Crystal record: BaSrPdGa (R3m)

BaSrPdGa was modelled from BaSrIrGa (R3m) by replacing Ir by Pd.

Our DFT code relaxed the cell in r2SCAN, with our DFT code's soft PAW datasets, plane waves to 500 eV, Gaussian smearing of 0.1 eV. A copy was also relaxed with the hybrid HSE06 (our DFT code).

Computing times, on virtual CPUs of a shared AMD EPYC server
Method | k-points | One run
r2SCAN (our DFT code) | 10×10×10 | 2 min on 1 CPU
r2SCAN+rVV10 (our DFT code) | 10×10×10 | 70 s on 1 CPU
HSEsol (our DFT code) | 8×8×8 | 50 s on 8 CPUs
HSE06 (our DFT code) | 8×8×8 | 55 s on 8 CPUs
One run is the wall time to compute the 4-atom cell from scratch, at fixed geometry with those k-points, plus any analysis of its bands, orbitals and charges, which differs between methods.

The plasma energy is the unscreened one, from the bands' slopes on the Fermi surface, which was sampled on a fine grid of its own, and not on the k-mesh. It is not the plasmon's energy, which is shifted by transitions between bands. Among metals that have been measured, Drude fits to optical data mostly come within 10% of such values for simple and noble metals. They are up to about 40% lower for transition metals and their compounds, and lower still for strongly correlated ones. The mean over directions is a root mean square, and can be far from the value in any one direction: here the values in the basal plane and along c differ by a factor of up to 1.5. The resistivity is only the part that phonons cause in a perfect, ordered crystal, by the Boltzmann equation with harmonic phonons and no thermal expansion. In tests, half of 74 compounds measured 1.1 to 2 times r2SCAN's value, or 1.2 to 2.1 times PBEsol's, in part from their defects. A quarter measured more, carbides often several times as much, and a few about a third less than was computed. With a mean free path under about 3 nm a real metal's resistivity begins to saturate. That is left out, and may be why PBEsol puts titanium's and vanadium's about 25% high. Vanadium's is 60% high in r2SCAN, which makes its coupling too strong. The mean over directions is the inverse of the mean conductivity, and is near a polycrystal's value. HSE06 tends to make a metal's bands too wide and its moments too large, so a GGA is often nearer to measurement.

The crystal is trigonal (R3m). Its primitive cell in fractional coordinates:
a, b, c = 4.468, 4.468, 8.872 Å; α, β, γ = 90°, 104.58°, 60°
Ga 0.5085 0.2457 0.2628
Sr 0.3339 0.833 0.5009
Ba 0.0018 0.9991 0.0027
Pd 0.842 0.579 0.263

Method | Formation energy (eV/atom) | Volume per atom (Å³) | Resistivity from phonons at 300 K (mean over directions), in μΩ cm | Drude plasma energy (mean over directions), in eV
r2SCAN | −0.558 | 36.70 | 84.0 | 3.30
HSE06 | −0.583 | 37.12 | n/a | n/a

It has no band gap in r2SCAN. It has none in HSEsol or HSE06 either. LDA in the program GPAW disagrees on the volume per atom, giving 33.30 Å³. PBEsol in our DFT code disagrees on the resistivity from phonons at 300 K (mean over directions), giving 59.7 μΩ cm.

At 0 K, r2SCAN finds no imaginary vibration in a supercell of 256 atoms.